Relaxed structures: ZnS

In ZnS, one Zn atom in 16 (site 2 of 2) was replaced by B, Ni or Hg. All runs used one cell of 32 atoms, in which the atoms and the lattice relaxed.

ZnS (P63mc), relaxed in r2SCAN0 (our DFT code):
{"group": "P6_3mc", "cell": {"a": 3.812, "c": 12.472}, "sites": [["S", "2a", 0, 0, 0.3127], ["S", "2b", "1/3", "2/3", 0.5624], ["Zn", "2a", 0, 0, 0.5], ["Zn", "2b", "1/3", "2/3", 0.75]]}

B substituting for Zn (site 2 of 2) in ZnS (P63mc), 1 in 16, spin-polarized, relaxed in r2SCAN (our DFT code):
{"group": "P3m1", "cell": {"a": 7.581, "c": 12.29}, "sites": [["B", "1a", 0, 0, 0.2501], ["S", "1a", 0, 0, 0.4125], ["S", "1b", "1/3", "2/3", 0.1868], ["S", "1b", "1/3", "2/3", 0.6887], ["S", "1c", "2/3", "1/3", 0.9469], ["S", "3d", 0.0016, 0.5008, 0.4366], ["S", "3d", 0.1661, 0.3322, 0.9383], ["S", "3d", 0.2903, 0.1452, 0.1985], ["S", "3d", 0.3321, 0.1661, 0.6837], ["Zn", "1b", "1/3", "2/3", 0.5006], ["Zn", "1b", "1/3", "2/3", 0.9993], ["Zn", "1c", "2/3", "1/3", 0.7522], ["Zn", "3d", 0.1657, 0.3314, 0.7493], ["Zn", "3d", 0.327, 0.1635, 0.0068], ["Zn", "3d", 0.3319, 0.1659, 0.4936], ["Zn", "3d", 0.5021, 0.0043, 0.2476]]}

B substituting for Zn (site 2 of 2) in ZnS (P63mc), 1 in 16, spin-polarized, relaxed in PBEsol (our DFT code):
{"group": "P3m1", "cell": {"a": 7.533, "c": 12.217}, "sites": [["B", "1a", 0, 0, 0.2504], ["S", "1a", 0, 0, 0.4125], ["S", "1b", "1/3", "2/3", 0.1865], ["S", "1b", "1/3", "2/3", 0.6889], ["S", "1c", "2/3", "1/3", 0.9471], ["S", "3d", 0.0017, 0.5009, 0.4365], ["S", "3d", 0.166, 0.3321, 0.9382], ["S", "3d", 0.2896, 0.1448, 0.1987], ["S", "3d", 0.3323, 0.1661, 0.6835], ["Zn", "1b", "1/3", "2/3", 0.5008], ["Zn", "1b", "1/3", "2/3", 0.9991], ["Zn", "1c", "2/3", "1/3", 0.7524], ["Zn", "3d", 0.1656, 0.3312, 0.7492], ["Zn", "3d", 0.327, 0.1635, 0.007], ["Zn", "3d", 0.3316, 0.1658, 0.4935], ["Zn", "3d", 0.502, 0.0039, 0.2475]]}

B substituting for Zn (site 2 of 2) in ZnS (P63mc), 1 in 16, spin-polarized, relaxed in r2SCAN+rVV10 (our DFT code):
{"group": "P3m1", "cell": {"a": 7.551, "c": 12.246}, "sites": [["B", "1a", 0, 0, 0.2502], ["S", "1a", 0, 0, 0.4128], ["S", "1b", "1/3", "2/3", 0.1868], ["S", "1b", "1/3", "2/3", 0.6887], ["S", "1c", "2/3", "1/3", 0.9471], ["S", "3d", 0.0015, 0.5008, 0.4364], ["S", "3d", 0.1661, 0.3322, 0.9382], ["S", "3d", 0.2906, 0.1453, 0.1985], ["S", "3d", 0.3323, 0.1661, 0.6836], ["Zn", "1b", "1/3", "2/3", 0.5005], ["Zn", "1b", "1/3", "2/3", 0.9993], ["Zn", "1c", "2/3", "1/3", 0.7525], ["Zn", "3d", 0.1657, 0.3314, 0.7492], ["Zn", "3d", 0.327, 0.1635, 0.0069], ["Zn", "3d", 0.3316, 0.1658, 0.4937], ["Zn", "3d", 0.5024, 0.0047, 0.2474]]}

B substituting for Zn (site 2 of 2) in ZnS (P63mc), 1 in 16, spin-polarized, relaxed in HSE06 (VASP):
{"group": "P3m1", "cell": {"a": 7.633, "c": 12.353}, "sites": [["B", "1a", 0, 0, 0.2503], ["S", "1a", 0, 0, 0.4116], ["S", "1b", "1/3", "2/3", 0.1873], ["S", "1b", "1/3", "2/3", 0.6891], ["S", "1c", "2/3", "1/3", 0.9471], ["S", "3d", 0.0017, 0.5009, 0.4365], ["S", "3d", 0.1661, 0.3323, 0.9385], ["S", "3d", 0.2856, 0.1428, 0.1991], ["S", "3d", 0.332, 0.166, 0.6835], ["Zn", "1b", "1/3", "2/3", 0.5006], ["Zn", "1b", "1/3", "2/3", 0.9998], ["Zn", "1c", "2/3", "1/3", 0.7522], ["Zn", "3d", 0.1656, 0.3313, 0.7492], ["Zn", "3d", 0.3267, 0.1633, 0.0071], ["Zn", "3d", 0.3326, 0.1663, 0.493], ["Zn", "3d", 0.5028, 0.0057, 0.2472]]}

Ni substituting for Zn (site 2 of 2) in ZnS (P63mc), 1 in 16, spin-polarized, relaxed in r2SCAN (our DFT code):
{"group": "P3m1", "cell": {"a": 7.607, "c": 12.416}, "sites": [["Ni", "1a", 0, 0, 0.2439], ["S", "1a", 0, 0, 0.429], ["S", "1b", "1/3", "2/3", 0.1873], ["S", "1b", "1/3", "2/3", 0.6883], ["S", "1c", "2/3", "1/3", 0.9383], ["S", "3d", 0.0002, 0.5001, 0.4383], ["S", "3d", 0.1663, 0.3327, 0.9384], ["S", "3d", 0.3295, 0.1648, 0.1901], ["S", "3d", 0.3324, 0.1662, 0.6863], ["Zn", "1b", "1/3", "2/3", 0.5007], ["Zn", "1b", "1/3", "2/3", 0.9999], ["Zn", "1c", "2/3", "1/3", 0.749], ["Zn", "3d", 0.0005, 0.5002, 0.2508], ["Zn", "3d", 0.1664, 0.3328, 0.7504], ["Zn", "3d", 0.3296, 0.1648, 0.4981], ["Zn", "3d", 0.3334, 0.1667, 0.002]]}

Ni substituting for Zn (site 2 of 2) in ZnS (P63mc), 1 in 16, spin-polarized, relaxed in PBEsol (our DFT code):
{"group": "P3m1", "cell": {"a": 7.556, "c": 12.319}, "sites": [["Ni", "1a", 0, 0, 0.2444], ["S", "1a", 0, 0, 0.427], ["S", "1b", "1/3", "2/3", 0.1873], ["S", "1b", "1/3", "2/3", 0.6883], ["S", "1c", "2/3", "1/3", 0.939], ["S", "3d", 0.0003, 0.5001, 0.438], ["S", "3d", 0.1663, 0.3325, 0.9386], ["S", "3d", 0.3262, 0.1631, 0.1912], ["S", "3d", 0.3322, 0.1661, 0.6861], ["Zn", "1b", "1/3", "2/3", 0.5004], ["Zn", "1b", "1/3", "2/3", 0], ["Zn", "1c", "2/3", "1/3", 0.7492], ["Zn", "3d", 0.1664, 0.3327, 0.7504], ["Zn", "3d", 0.3296, 0.1648, 0.4976], ["Zn", "3d", 0.3329, 0.1664, 0.0029], ["Zn", "3d", 0.5002, 0.0003, 0.25]]}

Ni substituting for Zn (site 2 of 2) in ZnS (P63mc), 1 in 16, spin-polarized, relaxed in r2SCAN+rVV10 (our DFT code):
{"group": "P3m1", "cell": {"a": 7.577, "c": 12.37}, "sites": [["Ni", "1a", 0, 0, 0.2436], ["S", "1a", 0, 0, 0.4286], ["S", "1b", "1/3", "2/3", 0.1873], ["S", "1b", "1/3", "2/3", 0.6883], ["S", "1c", "2/3", "1/3", 0.9382], ["S", "3d", 0.0002, 0.5001, 0.4383], ["S", "3d", 0.1663, 0.3326, 0.9385], ["S", "3d", 0.3295, 0.1647, 0.1902], ["S", "3d", 0.3323, 0.1662, 0.6863], ["Zn", "1b", "1/3", "2/3", 0.5008], ["Zn", "1b", "1/3", "2/3", 0.9999], ["Zn", "1c", "2/3", "1/3", 0.7489], ["Zn", "3d", 0.0005, 0.5003, 0.2509], ["Zn", "3d", 0.1664, 0.3328, 0.7504], ["Zn", "3d", 0.3294, 0.1647, 0.4982], ["Zn", "3d", 0.3335, 0.1668, 0.0021]]}

Ni substituting for Zn (site 2 of 2) in ZnS (P63mc), 1 in 16, spin-polarized, relaxed in HSE06 (VASP):
{"group": "P3m1", "cell": {"a": 7.66, "c": 12.51}, "sites": [["Ni", "1a", 0, 0, 0.2439], ["S", "1a", 0, 0, 0.43], ["S", "1b", "1/3", "2/3", 0.1872], ["S", "1b", "1/3", "2/3", 0.6884], ["S", "1c", "2/3", "1/3", 0.9379], ["S", "3d", 0.0002, 0.5001, 0.4385], ["S", "3d", 0.1664, 0.3328, 0.9384], ["S", "3d", 0.3306, 0.1653, 0.1895], ["S", "3d", 0.3326, 0.1663, 0.6866], ["Zn", "1b", "1/3", "2/3", 0.5008], ["Zn", "1b", "1/3", "2/3", 0.9997], ["Zn", "1c", "2/3", "1/3", 0.749], ["Zn", "3d", 0.0013, 0.5007, 0.2514], ["Zn", "3d", 0.1663, 0.3327, 0.7503], ["Zn", "3d", 0.3293, 0.1646, 0.4983], ["Zn", "3d", 0.3338, 0.1669, 0.0014]]}

Hg substituting for Zn (site 2 of 2) in ZnS (P63mc), 1 in 16, relaxed in r2SCAN (our DFT code):
{"group": "P3m1", "cell": {"a": 7.663, "c": 12.546}, "sites": [["Hg", "1a", 0, 0, 0.2539], ["S", "1a", 0, 0, 0.4537], ["S", "1b", "1/3", "2/3", 0.1879], ["S", "1b", "1/3", "2/3", 0.6865], ["S", "1c", "2/3", "1/3", 0.9343], ["S", "3d", 0.1671, 0.3341, 0.9371], ["S", "3d", 0.3344, 0.1672, 0.6891], ["S", "3d", 0.3523, 0.1762, 0.1815], ["S", "3d", 0.5002, 0.0003, 0.4374], ["Zn", "1b", "1/3", "2/3", 0.0007], ["Zn", "1b", "1/3", "2/3", 0.4998], ["Zn", "1c", "2/3", "1/3", 0.7498], ["Zn", "3d", 0.0003, 0.5002, 0.25], ["Zn", "3d", 0.1671, 0.3342, 0.75], ["Zn", "3d", 0.3351, 0.1676, 0.9964], ["Zn", "3d", 0.3381, 0.1691, 0.5031]]}

Hg substituting for Zn (site 2 of 2) in ZnS (P63mc), 1 in 16, relaxed in PBEsol (our DFT code):
{"group": "P3m1", "cell": {"a": 7.615, "c": 12.466}, "sites": [["Hg", "1a", 0, 0, 0.2533], ["S", "1a", 0, 0, 0.4531], ["S", "1b", "1/3", "2/3", 0.1879], ["S", "1b", "1/3", "2/3", 0.6866], ["S", "1c", "2/3", "1/3", 0.9343], ["S", "3d", 0.1671, 0.3341, 0.9372], ["S", "3d", 0.3342, 0.1671, 0.689], ["S", "3d", 0.3522, 0.1761, 0.1816], ["S", "3d", 0.5001, 0.0002, 0.4375], ["Zn", "1b", "1/3", "2/3", 0.0007], ["Zn", "1b", "1/3", "2/3", 0.4999], ["Zn", "1c", "2/3", "1/3", 0.7496], ["Zn", "3d", 0.0006, 0.5003, 0.2502], ["Zn", "3d", 0.1671, 0.3342, 0.75], ["Zn", "3d", 0.3351, 0.1675, 0.9964], ["Zn", "3d", 0.338, 0.169, 0.503]]}

Hg substituting for Zn (site 2 of 2) in ZnS (P63mc), 1 in 16, relaxed in r2SCAN+rVV10 (our DFT code):
{"group": "P3m1", "cell": {"a": 7.631, "c": 12.5}, "sites": [["Hg", "1a", 0, 0, 0.2543], ["S", "1a", 0, 0, 0.454], ["S", "1b", "1/3", "2/3", 0.1878], ["S", "1b", "1/3", "2/3", 0.6864], ["S", "1c", "2/3", "1/3", 0.9343], ["S", "3d", 0.1671, 0.3342, 0.9371], ["S", "3d", 0.3344, 0.1672, 0.689], ["S", "3d", 0.3522, 0.1761, 0.1814], ["S", "3d", 0.5001, 0.0003, 0.4373], ["Zn", "1b", "1/3", "2/3", 0.0007], ["Zn", "1b", "1/3", "2/3", 0.4998], ["Zn", "1c", "2/3", "1/3", 0.7498], ["Zn", "3d", 0.0005, 0.5002, 0.25], ["Zn", "3d", 0.1671, 0.3342, 0.75], ["Zn", "3d", 0.335, 0.1675, 0.9964], ["Zn", "3d", 0.3384, 0.1692, 0.5031]]}

Hg substituting for Zn (site 2 of 2) in ZnS (P63mc), 1 in 16, relaxed in HSE06 (our DFT code):
{"group": "P3m1", "cell": {"a": 7.713, "c": 12.615}, "sites": [["Hg", "1a", 0, 0, 0.2522], ["S", "1a", 0, 0, 0.4516], ["S", "1b", "1/3", "2/3", 0.188], ["S", "1b", "1/3", "2/3", 0.6868], ["S", "1c", "2/3", "1/3", 0.9345], ["S", "3d", 0.167, 0.334, 0.9373], ["S", "3d", 0.3341, 0.1671, 0.689], ["S", "3d", 0.3511, 0.1756, 0.1821], ["S", "3d", 0.5002, 0.0003, 0.4377], ["Zn", "1b", "1/3", "2/3", 0.0005], ["Zn", "1b", "1/3", "2/3", 0.4998], ["Zn", "1c", "2/3", "1/3", 0.7496], ["Zn", "3d", 0.0004, 0.5002, 0.2502], ["Zn", "3d", 0.1671, 0.3341, 0.7501], ["Zn", "3d", 0.3352, 0.1676, 0.9965], ["Zn", "3d", 0.3372, 0.1686, 0.5027]]}

Hg substituting for Zn (site 2 of 2) in ZnS (P63mc), 1 in 16, relaxed in r2SCAN0 (our DFT code):
{"group": "P3m1", "cell": {"a": 7.666, "c": 12.544}, "sites": [["Hg", "1a", 0, 0, 0.2527], ["S", "1a", 0, 0, 0.4521], ["S", "1b", "1/3", "2/3", 0.188], ["S", "1b", "1/3", "2/3", 0.6867], ["S", "1c", "2/3", "1/3", 0.9344], ["S", "3d", 0.167, 0.3341, 0.9373], ["S", "3d", 0.3342, 0.1671, 0.689], ["S", "3d", 0.3513, 0.1757, 0.182], ["S", "3d", 0.5001, 0.0003, 0.4376], ["Zn", "1b", "1/3", "2/3", 0.0006], ["Zn", "1b", "1/3", "2/3", 0.4998], ["Zn", "1c", "2/3", "1/3", 0.7496], ["Zn", "3d", 0.0004, 0.5002, 0.2502], ["Zn", "3d", 0.1671, 0.3341, 0.7501], ["Zn", "3d", 0.3351, 0.1676, 0.9965], ["Zn", "3d", 0.3375, 0.1687, 0.5028]]}
